Computed properties of Li2SnGeTe4 (Cm)

This crystal was built from Li2SnGeS4 (Cm) by replacing S by Te.

We optimised the atoms and lattice with plane-wave PBEsol in VASP, keeping the symmetry. We then ran the hybrid HSE06 (VASP) on the result. For comparison we relaxed it with the machine-learned potential SevenNet-0.

Computing times, on virtual CPUs of a shared Intel Xeon server
Method | k-points | One run
PBEsol (VASP) | 5×5×6 | 3.6 min on 1 CPU
SCAN+rVV10 (VASP) | 5×5×6 | 13 min on 1 CPU
r2SCAN (VASP) | 5×5×6 | 5.1 min on 2 CPUs
PBE0 (VASP) | 3×3×3 | 2.1 min on 12 CPUs
HSE06 (VASP) | 3×3×3 | 2.7 min on 12 CPUs
SevenNet-0 | n/a | under 1 s on 1 CPU
One run is the wall time to compute the 8-atom cell from scratch, at fixed geometry with those k-points, plus any analysis of its bands, orbitals and charges, which differs between methods. Semilocal runs correct the energies, forces and stresses of HSE06 (VASP) for a coarse k-mesh, and a single run's time leaves them out.

Spin-orbit coupling is left out of the properties listed below, though the crystal holds Te. The HSE06 k-mesh is coarse, which can put its gap about 0.05 eV off.

data_Li2SnGeTe4
_symmetry_space_group_name_H-M 'Cm'
_symmetry_Int_Tables_number 8
_cell_length_a 8.485
_cell_length_b 10.373
_cell_length_c 6.68
_cell_angle_alpha 90
_cell_angle_beta 127.89
_cell_angle_gamma 90
loop_
_atom_site_label
_atom_site_fract_x
_atom_site_fract_y
_atom_site_fract_z
Li1 0.0101 0.2482 0.0068
Te1 0.8822 0 0.9434
Te2 0.4973 0 0.1267
Te3 0.3358 0.2092 0.5051
Ge1 0.5131 0 0.529
Sn1 0.95 0 0.4404

Property | Method and value
Band gap (eV) | PBEsol gives 0.46, HSE06 gives 1.17
Formation energy (eV/atom) | PBEsol gives −0.409, SevenNet-0 gives −0.472
Volume per atom (Å³) | PBEsol gives 29.00, SevenNet-0 gives 30.15
Bulk modulus (GPa) | SevenNet-0 gives 18
Harmonic-mean electron mass (m_e) | PBEsol gives 0.365, HSE06 gives 0.451

In PBEsol the gap is indirect; the valence edge is mainly Te p; the conduction edge is mainly Te p and Ge s. PBE0 typically makes a semiconductor's gap 0.5 eV too wide. The hybrid PBE0 in the program VASP disagrees on the band gap, giving 1.79 eV. Local-orbital LDA in the program SIESTA disagrees on the band gap, giving 0.15 eV.

At 0 K, SevenNet-0 finds no imaginary vibration in a supercell of 64 atoms.